Relaxed structures: Ba3GeSe4

In Ba3GeSe4, every Ba atom was replaced by Ca, Sr or Pb. Each began in the structure of Ba3GeSe4, and the atoms and the lattice relaxed within its symmetry.

Ba3GeSe4 (Pm-3m), unstable to distortion according to a learned potential, relaxed in PBEsol (Quantum ESPRESSO):
{"group": "Pm-3m", "cell": {"a": 6.388}, "sites": [["Ba", "3d", 0, 0, 0.5], ["Ge", "1b", 0.5, 0.5, 0.5], ["Se", "1a", 0, 0, 0], ["Se", "3c", 0, 0.5, 0.5]]}

Pb3GeSe4 (Pm-3m), unstable to distortion according to a learned potential, relaxed in PBEsol (Quantum ESPRESSO):
{"group": "Pm-3m", "cell": {"a": 5.981}, "sites": [["Ge", "1b", 0.5, 0.5, 0.5], ["Pb", "3d", 0, 0, 0.5], ["Se", "1a", 0, 0, 0], ["Se", "3c", 0, 0.5, 0.5]]}

Pb3GeSe4 (Pm-3m), held on the lattice of Ba3GeSe4, relaxed in PBEsol (Quantum ESPRESSO):
{"group": "Pm-3m", "cell": {"a": 6.388}, "sites": [["Ge", "1b", 0.5, 0.5, 0.5], ["Pb", "3d", 0, 0, 0.5], ["Se", "1a", 0, 0, 0], ["Se", "3c", 0, 0.5, 0.5]]}
